Relaxed structures: AgCu5Zn4

Films of AgCu5Zn4 with (110) faces were cut to different thicknesses. Each has the bulk's composition, and bare surfaces. Indices refer to the conventional cell of the ordered crystal (P4/mmm). The in-plane lattice was held at the bulk's, and all atoms relaxed.

AgCu5Zn4 (P4/mmm), relaxed in r2SCAN+rVV10:
{"group": "P4/mmm", "cell": {"a": 2.941, "c": 14.614}, "sites": [["Ag", "1d", 0.5, 0.5, 0.5], ["Cu", "1a", 0, 0, 0], ["Cu", "2g", 0, 0, 0.1939], ["Cu", "2g", 0, 0, 0.3849], ["Zn", "2h", 0.5, 0.5, 0.0973], ["Zn", "2h", 0.5, 0.5, 0.2913]]}

The (110) surface of AgCu5Zn4 (P4/mmm), 4.2 Å film, relaxed in r2SCAN (doubtful: the cells may differ in a second way, such as a distortion that only some of them made, so their differences needn't come from the stated change):
20
Lattice="14.6798 0 0 0 4.1796 0 0 0 15.0827" pbc="T T F"
Zn 4.063 0 6.226
Zn 10.616 0 6.226
Zn 1.348 0 6.278
Zn 13.332 0 6.278
Ag 7.34 0 6.586
Cu 0 2.09 6.593
Cu 2.69 2.09 6.565
Cu 11.99 2.09 6.565
Cu 5.345 2.09 6.764
Cu 9.335 2.09 6.764
Cu 5.345 0 8.319
Cu 9.335 0 8.319
Cu 0 0 8.49
Cu 2.69 0 8.518
Cu 11.99 0 8.518
Ag 7.34 2.09 8.496
Zn 1.348 2.09 8.804
Zn 13.332 2.09 8.804
Zn 4.063 2.09 8.857
Zn 10.616 2.09 8.857

The (110) surface of AgCu5Zn4 (P4/mmm), 4.2 Å film, relaxed in PBEsol (doubtful: the cells may differ in a second way, such as a distortion that only some of them made, so their differences needn't come from the stated change):
20
Lattice="14.5804 0 0 0 4.165 0 0 0 15.0827" pbc="T T F"
Zn 4.065 0 6.234
Zn 10.516 0 6.234
Zn 1.343 0 6.267
Zn 13.238 0 6.267
Ag 7.29 0 6.582
Cu 0 2.082 6.61
Cu 2.685 2.082 6.602
Cu 11.896 2.082 6.602
Cu 5.346 2.082 6.755
Cu 9.235 2.082 6.755
Cu 5.346 0 8.327
Cu 9.235 0 8.327
Cu 0 0 8.473
Cu 2.685 0 8.481
Cu 11.896 0 8.481
Ag 7.29 2.082 8.501
Zn 1.343 2.082 8.816
Zn 4.065 2.082 8.849
Zn 10.516 2.082 8.849
Zn 13.238 2.082 8.816

The (110) surface of AgCu5Zn4 (P4/mmm), 4.2 Å film, relaxed in r2SCAN+rVV10 (doubtful: the cells may differ in a second way, such as a distortion that only some of them made, so their differences needn't come from the stated change):
20
Lattice="14.6142 0 0 0 4.1599 0 0 0 15.0827" pbc="T T F"
Zn 4.068 0 6.231
Zn 10.547 0 6.231
Zn 1.342 0 6.264
Zn 13.272 0 6.264
Ag 7.307 0 6.57
Cu 0 2.08 6.61
Cu 2.686 2.08 6.603
Cu 11.928 2.08 6.603
Cu 5.349 2.08 6.759
Cu 9.265 2.08 6.759
Cu 5.349 0 8.324
Cu 9.265 0 8.324
Cu 0 0 8.473
Cu 2.686 0 8.479
Cu 11.928 0 8.479
Ag 7.307 2.08 8.513
Zn 1.342 2.08 8.819
Zn 13.272 2.08 8.819
Zn 4.068 2.08 8.852
Zn 10.547 2.08 8.852

The (110) surface of AgCu5Zn4 (P4/mmm), 6.2 Å film, relaxed in r2SCAN (doubtful: the cells may differ in a second way, such as a distortion that only some of them made, so their differences needn't come from the stated change):
30
Lattice="14.6798 0 0 0 4.1796 0 0 0 17.1654" pbc="T T F"
Zn 1.408 0 6.366
Zn 4.214 0 6.425
Zn 10.466 0 6.425
Zn 13.272 0 6.366
Ag 7.34 0 6.545
Cu 0 2.09 6.52
Cu 2.785 2.09 6.5
Cu 11.895 2.09 6.5
Cu 5.57 2.09 6.63
Cu 9.11 2.09 6.63
Cu 0 0 8.583
Cu 2.758 0 8.583
Cu 5.579 0 8.583
Cu 9.101 0 8.583
Cu 11.922 0 8.583
Zn 1.394 2.09 8.583
Zn 4.139 2.09 8.583
Ag 7.34 2.09 8.583
Zn 10.541 2.09 8.583
Zn 13.286 2.09 8.583
Cu 5.57 2.09 10.536
Cu 9.11 2.09 10.536
Ag 7.34 0 10.62
Cu 0 2.09 10.646
Zn 4.214 0 10.74
Zn 10.466 0 10.74
Cu 2.785 2.09 10.665
Cu 11.895 2.09 10.665
Zn 1.408 0 10.799
Zn 13.272 0 10.799

The (110) surface of AgCu5Zn4 (P4/mmm), 6.2 Å film, relaxed in PBEsol (doubtful: the cells may differ in a second way, such as a distortion that only some of them made, so their differences needn't come from the stated change):
30
Lattice="14.5804 0 0 0 4.165 0 0 0 17.1654" pbc="T T F"
Zn 1.405 0 6.374
Zn 4.206 0 6.42
Zn 10.374 0 6.42
Zn 13.175 0 6.374
Cu 0 2.082 6.529
Cu 2.78 2.082 6.507
Cu 11.8 2.082 6.507
Ag 7.29 0 6.559
Cu 5.553 2.082 6.625
Cu 9.027 2.082 6.625
Cu 0 0 8.583
Cu 2.757 0 8.583
Cu 5.553 0 8.583
Cu 9.027 0 8.583
Cu 11.823 0 8.583
Zn 1.393 2.082 8.583
Zn 4.131 2.082 8.583
Ag 7.29 2.082 8.583
Zn 10.449 2.082 8.583
Zn 13.187 2.082 8.583
Cu 5.553 2.082 10.54
Cu 9.027 2.082 10.54
Ag 7.29 0 10.606
Cu 0 2.082 10.637
Zn 4.206 0 10.745
Zn 10.374 0 10.745
Cu 2.78 2.082 10.658
Cu 11.8 2.082 10.658
Zn 1.405 0 10.791
Zn 13.175 0 10.791

The (110) surface of AgCu5Zn4 (P4/mmm), 6.2 Å film, relaxed in r2SCAN+rVV10 (doubtful: the cells may differ in a second way, such as a distortion that only some of them made, so their differences needn't come from the stated change):
30
Lattice="14.6142 0 0 0 4.1599 0 0 0 17.1654" pbc="T T F"
Zn 1.405 0 6.377
Zn 4.204 0 6.428
Zn 10.41 0 6.428
Zn 13.209 0 6.377
Ag 7.307 0 6.547
Cu 0 2.08 6.53
Cu 2.781 2.08 6.509
Cu 11.834 2.08 6.509
Cu 5.555 2.08 6.627
Cu 9.059 2.08 6.627
Cu 0 0 8.583
Cu 2.756 0 8.583
Cu 5.562 0 8.583
Cu 9.052 0 8.583
Cu 11.858 0 8.583
Zn 1.393 2.08 8.583
Zn 4.134 2.08 8.583
Ag 7.307 2.08 8.583
Zn 10.48 2.08 8.583
Zn 13.221 2.08 8.583
Cu 5.555 2.08 10.538
Cu 9.059 2.08 10.538
Ag 7.307 0 10.619
Cu 0 2.08 10.635
Zn 4.204 0 10.737
Zn 10.41 0 10.737
Cu 2.781 2.08 10.656
Cu 11.834 2.08 10.656
Zn 1.405 0 10.788
Zn 13.209 0 10.788

The (110) surface of AgCu5Zn4 (P4/mmm), 8.3 Å film, relaxed in r2SCAN (doubtful: the cells may differ in a second way, such as a distortion that only some of them made, so their differences needn't come from the stated change):
40
Lattice="14.6798 0 0 0 4.1796 0 0 0 19.2481" pbc="T T F"
Zn 1.353 0 6.086
Zn 13.326 0 6.086
Zn 4.174 0 6.277
Zn 10.506 0 6.277
Ag 7.34 0 6.55
Cu 0 2.09 6.577
Cu 2.721 2.09 6.632
Cu 11.959 2.09 6.632
Cu 5.443 2.09 6.763
Cu 9.237 2.09 6.763
Cu 0 0 8.229
Cu 2.67 0 8.279
Cu 12.01 0 8.279
Cu 5.522 0 8.431
Cu 9.158 0 8.431
Ag 7.34 2.09 8.656
Zn 1.33 2.09 8.78
Zn 4.078 2.09 8.806
Zn 10.602 2.09 8.806
Zn 13.349 2.09 8.78
Zn 4.078 0 10.443
Zn 10.602 0 10.443
Zn 1.33 0 10.468
Zn 13.349 0 10.468
Ag 7.34 0 10.592
Cu 5.522 2.09 10.817
Cu 9.158 2.09 10.817
Cu 0 2.09 11.019
Cu 2.67 2.09 10.969
Cu 12.01 2.09 10.969
Cu 5.443 0 12.486
Cu 9.237 0 12.486
Cu 2.721 0 12.616
Cu 11.959 0 12.616
Cu 0 0 12.671
Ag 7.34 2.09 12.698
Zn 4.174 2.09 12.971
Zn 10.506 2.09 12.971
Zn 1.353 2.09 13.162
Zn 13.326 2.09 13.162

The (110) surface of AgCu5Zn4 (P4/mmm), 8.3 Å film, relaxed in PBEsol (doubtful: the cells may differ in a second way, such as a distortion that only some of them made, so their differences needn't come from the stated change):
40
Lattice="14.5804 0 0 0 4.165 0 0 0 19.2481" pbc="T T F"
Zn 1.353 0 6.095
Zn 13.227 0 6.095
Zn 4.176 0 6.286
Zn 10.404 0 6.286
Ag 7.29 0 6.564
Cu 0 2.082 6.588
Cu 2.72 2.082 6.639
Cu 11.86 2.082 6.639
Cu 5.451 2.082 6.766
Cu 9.129 2.082 6.766
Cu 0 0 8.231
Cu 2.666 0 8.28
Cu 11.914 0 8.28
Cu 5.508 0 8.451
Cu 9.073 0 8.451
Ag 7.29 2.082 8.669
Zn 1.328 2.082 8.783
Zn 4.066 2.082 8.8
Zn 10.514 2.082 8.8
Zn 13.252 2.082 8.783
Zn 4.066 0 10.448
Zn 10.514 0 10.448
Zn 1.328 0 10.465
Zn 13.252 0 10.465
Ag 7.29 0 10.579
Cu 5.508 2.082 10.797
Cu 9.073 2.082 10.797
Cu 0 2.082 11.017
Cu 2.666 2.082 10.968
Cu 11.914 2.082 10.968
Cu 5.451 0 12.482
Cu 9.129 0 12.482
Cu 2.72 0 12.609
Cu 11.86 0 12.609
Cu 0 0 12.661
Ag 7.29 2.082 12.684
Zn 4.176 2.082 12.962
Zn 10.404 2.082 12.962
Zn 1.353 2.082 13.153
Zn 13.227 2.082 13.153

The (110) surface of AgCu5Zn4 (P4/mmm), 8.3 Å film, relaxed in r2SCAN+rVV10 (doubtful: the cells may differ in a second way, such as a distortion that only some of them made, so their differences needn't come from the stated change):
40
Lattice="14.6142 0 0 0 4.1599 0 0 0 19.2481" pbc="T T F"
Zn 1.353 0 6.094
Zn 13.262 0 6.094
Zn 4.166 0 6.285
Zn 10.448 0 6.285
Ag 7.307 0 6.557
Cu 0 2.08 6.59
Cu 2.715 2.08 6.642
Cu 11.899 2.08 6.642
Cu 5.435 2.08 6.767
Cu 9.179 2.08 6.767
Cu 0 0 8.232
Cu 2.665 0 8.284
Cu 11.949 0 8.284
Cu 5.506 0 8.444
Cu 9.108 0 8.444
Ag 7.307 2.08 8.662
Zn 1.327 2.08 8.784
Zn 4.066 2.08 8.804
Zn 10.549 2.08 8.804
Zn 13.287 2.08 8.784
Zn 4.066 0 10.444
Zn 10.549 0 10.444
Zn 1.327 0 10.464
Zn 13.287 0 10.464
Ag 7.307 0 10.586
Cu 5.506 2.08 10.804
Cu 9.108 2.08 10.804
Cu 0 2.08 11.016
Cu 2.665 2.08 10.964
Cu 11.949 2.08 10.964
Cu 5.435 0 12.481
Cu 9.179 0 12.481
Cu 2.715 0 12.606
Cu 11.899 0 12.606
Cu 0 0 12.658
Ag 7.307 2.08 12.691
Zn 4.166 2.08 12.963
Zn 10.448 2.08 12.963
Zn 1.353 2.08 13.154
Zn 13.262 2.08 13.154
